Pb5MgTeSe3S2 (I4mm)

Pb5MgTeSe3S2 was modelled from Pb5SnS6 (P4/mmm; itself made from PbS by substitution) by making a 1 + 1 superlattice of S and Se (100) planes ({110} on the underlying cubic axes), then replacing Sn by Mg, then replacing 33.3% of the S by Te in an ordered pattern.

How was it computed?
The geometry is from HSE06 (our DFT code, 420 eV cutoff) under symmetry constraints. Values from r2SCAN (our DFT code) follow a separate relaxation.

Computing times, on virtual CPUs of a shared AMD EPYC server
Method | k-points | One run
HSE06 (our DFT code) | 4×4×4 | 83 s on 16 CPUs
r2SCAN (our DFT code) | 4×4×4 | 2 min on 2 CPUs
G0W0@r2SCAN (VASP) | 2×2×2 | not given
One run is the wall time to compute the 24-atom cell from scratch, at fixed geometry with those k-points, plus any analysis of its bands, orbitals and charges, which differs between methods.

A machine-learned potential finds that this structure, once disturbed, distorts and gains at least 13 meV per atom. Spin-orbit coupling is left out of the properties listed below, though the crystal holds Pb and Te. The formation energy's elemental references include the S8 molecule.

Where are the atoms?
Tetragonal, I4mm (No. 107), with a = 6.130 Å, c = 36.179 Å
Se 4b (0, 1/2, 0.0000), 4b (0, 1/2, 0.1662), 4b (0, 1/2, 0.3339)
S 2a (0, 0, 0.0744), 2a (0, 0, 0.5703), 2a (0, 0, 0.7477), 2a (0, 0, 0.4276)
Te 2a (0, 0, 0.2511), 2a (0, 0, 0.9247)
Mg 2a (0, 0, 0.0055), 2a (0, 0, 0.5001)
Pb 4b (0, 1/2, 0.4206), 4b (0, 1/2, 0.0780), 2a (0, 0, 0.1614), 2a (0, 0, 0.6688), 4b (0, 1/2, 0.2492), 2a (0, 0, 0.3418), 2a (0, 0, 0.8307)

What does the calculation predict?
Method | Band gap (eV) | Formation energy (eV/atom) | Volume per atom (Å³) | Harmonic-mean electron mass (m_e)
HSE06 | 0.64 | −0.635 | 28.32 | n/a
r2SCAN | 0.51 | −0.715 | 28.40 | 0.215

In HSE06 the gap is direct in this ordered cell. Local-orbital PBEsol in the program CP2K disagrees on the band gap, giving 0.08 eV. PBEsol in our DFT code disagrees on the band gap, giving 0.08 eV. mBJ in the program VASP has no result, as it failed a test of convergence. The hybrid DD-RSH-CAM in the program VASP has no result, as it needs a permittivity, and no sound one was reached.

What is known of its stability?
At 0 K, the machine-learned potential PET-OMat-S finds it unstable, with imaginary vibration at the zone centre (down to 105i cm⁻¹).